Relaxed structures: BaMoO3

In BaMoO3, every Mo atom was replaced by Zr, Ta or Ir. Each began in the structure of BaMoO3, and the atoms and the lattice relaxed within its symmetry.

BaIrO3 (Pm-3m), unstable to distortion according to a learned potential, relaxed in PBE (VASP):
{"group": "Pm-3m", "cell": {"a": 4.081}, "sites": [["Ba", "1b", 0.5, 0.5, 0.5], ["Ir", "1a", 0, 0, 0], ["O", "3d", 0, 0, 0.5]]}

BaZrO3 (Pm-3m), held on the lattice of BaMoO3, relaxed in PBE (VASP):
{"group": "Pm-3m", "cell": {"a": 4.073}, "sites": [["Ba", "1b", 0.5, 0.5, 0.5], ["O", "3d", 0, 0, 0.5], ["Zr", "1a", 0, 0, 0]]}
